Relaxed structures: GeS2

In GeS2, one Ge atom in 12 (site 5 of 6) was replaced by B or Si. All runs used one cell of 36 atoms, in which the atoms and the lattice relaxed.

GeS2 (Pc), relaxed in PBEsol:
{"group": "Pc", "cell": {"a": 6.796, "b": 22.562, "c": 6.797, "beta": 107.39}, "sites": [["Ge", "2a", 0.2292, 0.2369, 0.751], ["Ge", "2a", 0.3757, 0.375, 0.6297], ["Ge", "2a", 0.4959, 0.4869, 0.9824], ["Ge", "2a", 0.7291, 0.2632, 0.7509], ["Ge", "2a", 0.8761, 0.125, 0.631], ["Ge", "2a", 0.9966, 0.0132, 0.9842], ["S", "2a", 0.046, 0.2533, 0.9684], ["S", "2a", 0.157, 0.3016, 0.4914], ["S", "2a", 0.1907, 0.1466, 0.6117], ["S", "2a", 0.2141, 0.0033, 0.301], ["S", "2a", 0.2371, 0.4481, 0.4101], ["S", "2a", 0.3558, 0.3968, 0.9439], ["S", "2a", 0.546, 0.2468, 0.9685], ["S", "2a", 0.657, 0.1982, 0.4921], ["S", "2a", 0.6906, 0.3534, 0.6111], ["S", "2a", 0.7135, 0.4968, 0.2991], ["S", "2a", 0.7374, 0.0517, 0.4121], ["S", "2a", 0.857, 0.1034, 0.9456]]}

B substituting for Ge (site 5 of 6) in GeS2 (Pc), 1 in 12, spin-polarized, relaxed in PBEsol:
36
Lattice="-6.7403 0.028 -0.7621 2.5813 -0.028 -6.2735 0.0984 -22.143 -0.0585" pbc="T T T"
Ge -4.056 -21.78 -7.047
S -1.938 -4.431 -6.777
S -3.2 -19.746 -6.727
S -0.916 -16.659 -6.609
Ge -0.892 -11.483 -6.422
S -2.606 -1.12 -6.381
S 1.391 -6.721 -6.349
S 2.429 -16.325 -6.126
S -0.023 -13.478 -5.918
S 0.67 -10.012 -5.826
S -2.853 -11.034 -5.46
Ge -2.704 -16.209 -5.354
S 0.636 -0.031 -5.209
Ge 0.577 -16.742 -4.942
Ge -4.101 -19.281 -4.734
S -2.681 -14.214 -4.35
B -0.808 -13.847 -4.213
S 0.478 -18.765 -3.998
Ge -5.446 -0.244 -3.857
S -2.935 -17.679 -3.698
S -4.634 -2.294 -3.524
S -2.474 -5.519 -3.372
S -3.738 -20.97 -3.316
S 0.105 -15.285 -3.336
Ge -2.112 -10.951 -3.348
S -0.479 -12.411 -2.988
S -1.235 -8.929 -2.979
S 0.89 -5.702 -2.981
S -4.043 -11.366 -2.296
Ge -4.305 -5.885 -2.153
S -0.545 -21.992 -2.132
Ge -0.938 -5.278 -1.776
Ge -5.592 -2.747 -1.556
S -4.436 -7.92 -1.25
Ge -2.256 -8.384 -1.075
S -1.038 -3.227 -0.906

Si substituting for Ge (site 5 of 6) in GeS2 (Pc), 1 in 12, relaxed in PBEsol:
36
Lattice="-6.7607 0.0057 -0.6853 2.6584 -0.0059 -6.2547 0.0203 -22.4421 -0.0125" pbc="T T T"
Ge -4.097 -22.129 -6.853
S -1.81 -4.459 -6.662
S -3.243 -20.098 -6.519
S -1.071 -16.926 -6.473
Ge -0.773 -11.547 -6.463
S 1.567 -6.791 -6.308
S -2.561 -1.155 -6.217
S 2.314 -16.7 -6.108
S 0.078 -13.573 -6.075
S 0.8 -10.097 -5.844
S -2.732 -11.13 -5.486
Ge -2.871 -16.507 -5.228
S 0.684 -0.054 -5.154
Ge 0.488 -17.086 -4.888
Ge -4.206 -19.607 -4.563
S -2.941 -14.481 -4.296
Si -0.85 -14.028 -4.2
S 0.38 -19.111 -3.964
Ge -5.447 -0.277 -3.714
S -3.088 -17.957 -3.551
Ge -2.094 -10.971 -3.356
S -4.609 -2.315 -3.382
S -2.442 -5.56 -3.306
S 0.245 -15.601 -3.237
S -3.86 -21.263 -3.101
S -1.227 -8.948 -3.004
S 0.937 -5.705 -2.962
S -0.534 -12.459 -2.773
S -4.043 -11.353 -2.343
Ge -4.264 -5.921 -2.072
S -0.624 -22.352 -2.039
Ge -0.884 -5.331 -1.73
Ge -5.577 -2.801 -1.427
S -4.382 -7.952 -1.163
Ge -2.204 -8.443 -1.059
S -0.996 -3.292 -0.838
